Ca2BiSbSe4F2 (Imma)

This crystal was built from CaBiSe2F (P4/nmm) by replacing 50% of the Bi by Sb in an ordered pattern.

Method
We optimised the atoms and lattice with plane-wave r2SCAN+D3(BJ) in VASP, keeping the symmetry. For comparison we relaxed it with the machine-learned potential SevenNet-l3i5+D3(BJ).

Computing times, on virtual CPUs of a shared Intel Xeon server
Method | k-points | One run
r2SCAN+D3(BJ) (VASP) | 4×4×4 | 5.4 min on 16 CPUs
mBEEF (VASP) | 4×4×4 | 7.5 min on 12 CPUs
r2SCANh (VASP) | 2×2×2 | 7.9 min on 16 CPUs
HSE06+D3(BJ) (VASP) | 2×2×2 | 11 min on 16 CPUs
SevenNet-l3i5+D3(BJ) | n/a | 1.4 s on 1 CPU
One run is the wall time to compute the 20-atom cell from scratch, at fixed geometry with those k-points, plus any analysis of its bands, orbitals and charges, which differs between methods.

Properties
Property | Method and value
Formation energy (eV/atom) | r2SCAN+D3(BJ) gives −1.902, SevenNet-l3i5+D3(BJ) gives −1.750
Volume per atom (Å³) | r2SCAN+D3(BJ) gives 22.95, SevenNet-l3i5+D3(BJ) gives 22.79
Bulk modulus (GPa) | SevenNet-l3i5+D3(BJ) gives 58

Stability
At 0 K, SevenNet-l3i5+D3(BJ) finds no imaginary vibration in a supercell of 80 atoms. Its r2SCAN+D3(BJ) energy of mixing from CaBiSe2F and CaSbSe2F in the P4/nmm structure is +4 meV/atom.

Structure
The crystal is orthorhombic, Imma (No. 74), with a = 5.661 Å, b = 5.665 Å, c = 28.623 Å. Its sites are F 8g (1/4, 0.003, 3/4); Ca 4e (0, 1/4, 0.2946), 4e (0, 3/4, 0.2046); Se 4e (0, 1/4, 0.4479), 4e (0, 3/4, 0.0513), 4e (0, 1/4, 0.6582), 4e (0, 1/4, 0.1618); Sb 4e (0, 1/4, 0.5695); Bi 4e (0, 1/4, 0.0698). Ca has 4 F at 2.38 and 4 Se at 3.09 to 3.14 Å; Bi has 5 Se at 2.63 to 2.88 Å; Sb has 5 Se at 2.54 to 2.88 Å.